Cd2Hg2Mg5ZnSe10 (Pm)

This crystal was modelled from CdHgZn3Te5 (R3m; itself made from ZnTe by substitution) by replacing Te by Se, then replacing 83.3% of the Zn by Mg in an ordered pattern.

How was it computed?
We optimised the atoms and lattice with plane-wave PBEsol in VASP, keeping the symmetry. We then ran the hybrid HSE06 (VASP) on the result.

Computing times, on virtual CPUs of a shared Intel Xeon server
Method | k-points | One run
PBEsol (VASP) | 5×3×1 | 4.8 min on 1 CPU
HSE06 (VASP) | 3×2×1 | 3.6 min on 8 CPUs
r2SCAN50 (VASP) | 3×2×1 | 4.1 min on 8 CPUs
One run is the wall time to compute the 20-atom cell from scratch, at fixed geometry with those k-points, plus any analysis of its bands, orbitals and charges, which differs between methods.

Spin-orbit coupling is left out of the properties listed below, though the crystal holds Hg. Optical values are for the mean permittivity over polarisations, from direct transitions, broadened by 0.1 eV or more, and lack excitons, local fields and phonons. They have a k-mesh of their own (8×4×2), which can leave them a few per cent off. For HSE06 they come from the transitions of PBEsol, all moved by the difference between the direct gaps, which can jump by a few tenths of an eV where that gap changes its k-point or its bands. The onset of absorption is not the band gap. In tests on known crystals, it was typically 23% too low in PBEsol and 8% too low in r2SCAN, but 9% too high with the hybrid HSE06.

Where are the atoms?
The crystal is monoclinic (Pm). Its primitive cell in fractional coordinates:
a, b, c = 4.236, 7.337, 17.389 Å; α, β, γ = 98.09°, 90°, 90°
Mg 0 0.3001 0.899
Mg 0 0.8988 0.707
Mg 0.5 0.4059 0.7046
Mg 0 0.6982 0.0906
Mg 0.5 0.1965 0.0936
Zn 0.5 0.7995 0.8998
Cd 0 0.0978 0.2975
Cd 0.5 0.5995 0.2946
Se 0 0.9417 0.8568
Se 0.5 0.4623 0.8541
Se 0.5 0.0547 0.6627
Se 0 0.5529 0.6572
Se 0 0.1469 0.4501
Se 0.5 0.6516 0.4475
Se 0 0.7482 0.2399
Se 0.5 0.2463 0.2428
Se 0.5 0.8483 0.0424
Se 0 0.3484 0.0477
Hg 0.5 0.0019 0.5091
Hg 0 0.5007 0.5031

What is known of its stability?
At 0 K, the machine-learned potential PET-OMAD-S finds no imaginary vibration in a supercell of 40 atoms. Its PBEsol energy of mixing from CdHgZn3Se5 and CdHgMg3Se5 in the R3m structure is +4 meV/atom.

What does the calculation predict?
Method | Band gap (eV) | Formation energy (eV/atom) | Volume per atom (Å³) | Onset of strong absorption (10 per μm), in eV
PBEsol | 0.48 | −0.811 | 26.75 | 2.51
HSE06 | 1.46 | n/a | n/a | 3.18

In PBEsol the gap is direct in this ordered cell; the valence edge is mainly Se p; the conduction edge is mainly Se s and Hg s. r2SCAN50 typically makes a semiconductor's gap 2.2 eV too wide. The hybrid r2SCAN50 in the program VASP disagrees on the band gap, giving 3.76 eV.